Relaxed structures: GaAlP2

In GaAlP2, one Ga atom in 8 was replaced by Si, Zn or Hg. All runs used one cell of 32 atoms, in which the atoms and the lattice relaxed.

Si substituting for Ga in GaAlP2 (P-4m2), 1 in 8, relaxed in r2SCAN (VASP):
{"group": "I-42m", "cell": {"a": 10.85, "c": 10.966}, "sites": [["Al", "16j", 0.002, 0.2495, 0.2497], ["Ga", "2b", 0, 0, 0.5], ["Ga", "4c", 0, 0.5, 0], ["Ga", "8i", 0.2494, 0.2494, 0.0026], ["P", "8i", 0.1208, 0.1208, 0.8783], ["P", "8i", 0.1262, 0.1262, 0.3753], ["P", "16j", 0.1244, 0.3742, 0.6266], ["Si", "2a", 0, 0, 0]]}

Zn substituting for Ga in GaAlP2 (P-4m2), 1 in 8, relaxed in r2SCAN (VASP):
{"group": "I-42m", "cell": {"a": 10.92, "c": 10.913}, "sites": [["Al", "16j", 0.0014, 0.2494, 0.7507], ["Ga", "2b", 0, 0, 0.5], ["Ga", "4c", 0, 0.5, 0], ["Ga", "8i", 0.2494, 0.2494, 0.9984], ["P", "8i", 0.1246, 0.1246, 0.3744], ["P", "8i", 0.1249, 0.1249, 0.8751], ["P", "16j", 0.1247, 0.3746, 0.1247], ["Zn", "2a", 0, 0, 0]]}

Zn substituting for Ga in GaAlP2 (P-4m2), 1 in 8, relaxed in PBEsol (VASP):
{"group": "I-42m", "cell": {"a": 10.902, "c": 10.898}, "sites": [["Al", "16j", 0.0016, 0.2493, 0.7507], ["Ga", "2b", 0, 0, 0.5], ["Ga", "4c", 0, 0.5, 0], ["Ga", "8i", 0.2494, 0.2494, 0.9984], ["P", "8i", 0.1245, 0.1245, 0.8761], ["P", "8i", 0.1246, 0.1246, 0.3748], ["P", "16j", 0.1248, 0.3746, 0.1243], ["Zn", "2a", 0, 0, 0]]}

Hg substituting for Ga in GaAlP2 (P-4m2), 1 in 8, relaxed in r2SCAN (VASP):
{"group": "I-42m", "cell": {"a": 10.973, "c": 10.957}, "sites": [["Al", "16j", 0.0009, 0.2514, 0.7488], ["Ga", "2b", 0, 0, 0.5], ["Ga", "4c", 0, 0.5, 0], ["Ga", "8i", 0.2483, 0.2483, 0.499], ["Hg", "2a", 0, 0, 0], ["P", "8i", 0.1235, 0.1235, 0.3741], ["P", "8i", 0.1325, 0.1325, 0.8677], ["P", "16j", 0.1239, 0.3746, 0.1238]]}
